Relaxed structures: Cu2ZnSnS2Se2

In Cu2ZnSnS2Se2, a fraction x of the Cu atoms was replaced by Li. Every composition used one cell of 8 atoms with 2 of these sites, and the atoms and the lattice relaxed.

Cu2ZnSnS2Se2 (C2), relaxed in ωB97X (VASP):
{"group": "C2", "cell": {"a": 12.601, "b": 5.573, "c": 5.583, "beta": 116.14}, "sites": [["Cu", "4c", 0.25, 0.5033, 0.7225], ["S", "4c", 0.1249, 0.2554, 0.3724], ["Se", "4c", 0.1313, 0.7478, 0.886], ["Sn", "2b", 0, 0.0104, 0.5], ["Zn", "2a", 0, 0.4897, 0]]}

Cu2ZnSnS2Se2 (C2), relaxed in optB88-vdW (CP2K):
{"group": "C2", "cell": {"a": 12.629, "b": 5.634, "c": 5.641, "beta": 116.44}, "sites": [["Cu", "4c", 0.2488, 0.5047, 0.7174], ["S", "4c", 0.1319, 0.2609, 0.3726], ["Se", "4c", 0.1378, 0.7424, 0.8987], ["Sn", "2b", 0, 0.0095, 0.5], ["Zn", "2a", 0, 0.4876, 0]]}

LiCuZnSnS2Se2 (P1), relaxed in PBEsol (our DFT code):
8
Lattice="6.2938 -2.8025 0.0932 6.2595 2.7255 0.0772 -2.5028 0.0012 4.9363" pbc="T T T"
Se 4.326 1.338 0.541
Li 2.43 0.003 1.44
S 6.931 -1.312 1.96
Sn 5.043 -2.75 2.558
S 3.103 -1.416 3.22
Cu 7.608 -0.045 3.691
Se 5.751 1.274 4.474
Zn 3.776 -0.086 5.018

LiCuZnSnS2Se2 (P1), relaxed in HSE06 (our DFT code):
8
Lattice="6.3812 -2.8147 0.118 6.3545 2.7557 0.1052 -2.5189 0.0006 4.972" pbc="T T T"
Se 4.411 1.368 0.612
Li 2.478 0.007 1.451
S 7.006 -1.354 2.002
Sn 5.122 -2.763 2.603
S 3.203 -1.42 3.241
Cu 7.731 -0.029 3.76
Se 5.821 1.326 4.521
Zn 3.85 -0.082 5.083

LiCuZnSnS2Se2 (P1), relaxed in optB88-vdW (CP2K):
8
Lattice="6.4046 -2.8467 0.0942 6.3787 2.7889 0.0822 -2.5475 0.0009 5.0248" pbc="T T T"
Zn 6.389 -0.091 0.091
Se 4.398 1.37 0.567
Li 2.484 0.013 1.457
S 7.068 -1.354 1.994
Sn 5.129 -2.799 2.611
S 3.159 -1.413 3.257
Cu 7.751 -0.019 3.742
Se 5.851 1.321 4.579

Li2ZnSnS2Se2 (C2), relaxed in PBEsol (our DFT code):
{"group": "C2", "cell": {"a": 12.916, "b": 5.532, "c": 5.519, "beta": 115.23}, "sites": [["Li", "4c", 0.2499, 0.4956, 0.7782], ["S", "4c", 0.1202, 0.7417, 0.8758], ["Se", "4c", 0.1297, 0.2557, 0.3715], ["Sn", "2b", 0, 0.9916, 0.5], ["Zn", "2a", 0, 0.5095, 0]]}

Li2ZnSnS2Se2 (C2), relaxed in HSE06 (our DFT code):
{"group": "C2", "cell": {"a": 13.015, "b": 5.579, "c": 5.568, "beta": 115.31}, "sites": [["Li", "4c", 0.2499, 0.5039, 0.7233], ["S", "4c", 0.1195, 0.2553, 0.3672], ["Se", "4c", 0.1282, 0.7478, 0.8831], ["Sn", "2b", 0, 0.009, 0.5], ["Zn", "2a", 0, 0.4901, 0]]}

Li2ZnSnS2Se2 (C2), relaxed in ωB97X (VASP):
{"group": "C2", "cell": {"a": 13.079, "b": 5.582, "c": 5.563, "beta": 115.17}, "sites": [["Li", "4c", 0.2499, 0.4961, 0.7765], ["S", "4c", 0.1175, 0.746, 0.8688], ["Se", "4c", 0.1264, 0.2513, 0.3723], ["Sn", "2b", 0, 0.9908, 0.5], ["Zn", "2a", 0, 0.5094, 0]]}
